Relaxed structures: Mg4GaSn

In Mg4GaSn, every Ga atom was replaced by Al or In. Each began in the structure of Mg4GaSn, and the atoms and the lattice relaxed within its symmetry.

Mg4GaSn (P4/mmm), relaxed in MS-B86bl (VASP):
{"group": "P4/mmm", "cell": {"a": 4.716, "c": 6.687}, "sites": [["Ga", "1a", 0, 0, 0], ["Mg", "4i", 0, 0.5, 0.2371], ["Sn", "1d", 0.5, 0.5, 0.5]]}

Mg4GaSn (P4/mmm), relaxed in vdW-DF2 (SIESTA):
{"group": "P4/mmm", "cell": {"a": 4.788, "c": 6.838}, "sites": [["Ga", "1a", 0, 0, 0], ["Mg", "4i", 0, 0.5, 0.2361], ["Sn", "1d", 0.5, 0.5, 0.5]]}

Mg4AlSn (P4/mmm), relaxed in MS-B86bl (VASP):
{"group": "P4/mmm", "cell": {"a": 4.76, "c": 6.783}, "sites": [["Al", "1a", 0, 0, 0], ["Mg", "4i", 0, 0.5, 0.2421], ["Sn", "1d", 0.5, 0.5, 0.5]]}

Mg4AlSn (P4/mmm), relaxed in vdW-DF2 (SIESTA):
{"group": "P4/mmm", "cell": {"a": 4.839, "c": 6.869}, "sites": [["Al", "1a", 0, 0, 0], ["Mg", "4i", 0, 0.5, 0.2396], ["Sn", "1d", 0.5, 0.5, 0.5]]}

Mg4InSn (P4/mmm), relaxed in PBEsol (VASP):
{"group": "P4/mmm", "cell": {"a": 4.755, "c": 6.799}, "sites": [["In", "1a", 0, 0, 0], ["Mg", "4i", 0, 0.5, 0.2476], ["Sn", "1d", 0.5, 0.5, 0.5]]}

Mg4InSn (P4/mmm), relaxed in MS-B86bl (VASP):
{"group": "P4/mmm", "cell": {"a": 4.81, "c": 6.883}, "sites": [["In", "1a", 0, 0, 0], ["Mg", "4i", 0, 0.5, 0.2479], ["Sn", "1d", 0.5, 0.5, 0.5]]}

Mg4InSn (P4/mmm), relaxed in vdW-DF2 (SIESTA):
{"group": "P4/mmm", "cell": {"a": 4.909, "c": 7.024}, "sites": [["In", "1a", 0, 0, 0], ["Mg", "4i", 0, 0.5, 0.2476], ["Sn", "1d", 0.5, 0.5, 0.5]]}
